Relaxed structures: ScCuO2

In ScCuO2, one Cu atom in 7 was replaced by Ge, Te or Pt. All runs used one cell of 28 atoms, in which the atoms and the lattice relaxed.

Ge substituting for Cu in ScCuO2 (R-3m), 1 in 7, relaxed in r2SCAN:
{"group": "R-3", "cell": {"a": 8.452, "c": 17.319}, "sites": [["Cu", "18f", 0.0465, 0.5857, 0.3318], ["Ge", "3a", 0, 0, 0], ["O", "6c", 0, 0, 0.1195], ["O", "18f", 0.0525, 0.8018, 0.7705], ["O", "18f", 0.0562, 0.8142, 0.5599], ["Sc", "3b", 0, 0, 0.5], ["Sc", "18f", 0.0482, 0.8096, 0.1745]]}

Ge substituting for Cu in ScCuO2 (R-3m), 1 in 7, relaxed in PBEsol:
{"group": "R-3", "cell": {"a": 8.416, "c": 17.207}, "sites": [["Cu", "18f", 0.0412, 0.4588, 0.3317], ["Ge", "3a", 0, 0, 0], ["O", "6c", 0, 0, 0.1201], ["O", "18f", 0.0528, 0.2518, 0.7703], ["O", "18f", 0.0571, 0.2422, 0.56], ["Sc", "3b", 0, 0, 0.5], ["Sc", "18f", 0.0483, 0.2387, 0.1753]]}

Te substituting for Cu in ScCuO2 (R-3m), 1 in 7, spin-polarized, relaxed in r2SCAN:
{"group": "R-3", "cell": {"a": 8.476, "c": 17.455}, "sites": [["Cu", "18f", 0.0663, 0.4676, 0.332], ["O", "6c", 0, 0, 0.122], ["O", "18f", 0.0509, 0.2498, 0.7711], ["O", "18f", 0.0572, 0.2415, 0.5595], ["Sc", "3b", 0, 0, 0.5], ["Sc", "18f", 0.0481, 0.2406, 0.1766], ["Te", "3a", 0, 0, 0]]}

Te substituting for Cu in ScCuO2 (R-3m), 1 in 7, spin-polarized, relaxed in PBEsol:
{"group": "R-3", "cell": {"a": 8.433, "c": 17.344}, "sites": [["Cu", "18f", 0.0579, 0.5934, 0.3318], ["O", "6c", 0, 0, 0.1225], ["O", "18f", 0.0513, 0.7998, 0.7709], ["O", "18f", 0.0589, 0.8168, 0.5595], ["Sc", "3b", 0, 0, 0.5], ["Sc", "18f", 0.0482, 0.8074, 0.1779], ["Te", "3a", 0, 0, 0]]}

Pt substituting for Cu in ScCuO2 (R-3m), 1 in 7, relaxed in r2SCAN:
{"group": "R-3", "cell": {"a": 8.473, "c": 17.201}, "sites": [["Cu", "18f", 0.0527, 0.4622, 0.3323], ["O", "6c", 0, 0, 0.1165], ["O", "18f", 0.0506, 0.2462, 0.7714], ["O", "18f", 0.054, 0.2409, 0.5597], ["Pt", "3a", 0, 0, 0], ["Sc", "3b", 0, 0, 0.5], ["Sc", "18f", 0.0479, 0.2391, 0.1717]]}

Pt substituting for Cu in ScCuO2 (R-3m), 1 in 7, relaxed in PBEsol:
{"group": "R-3", "cell": {"a": 8.441, "c": 17.07}, "sites": [["Cu", "18f", 0.0452, 0.4597, 0.3322], ["O", "6c", 0, 0, 0.1165], ["O", "18f", 0.0505, 0.2464, 0.7713], ["O", "18f", 0.0546, 0.2409, 0.5598], ["Pt", "3a", 0, 0, 0], ["Sc", "3b", 0, 0, 0.5], ["Sc", "18f", 0.0479, 0.2394, 0.1721]]}
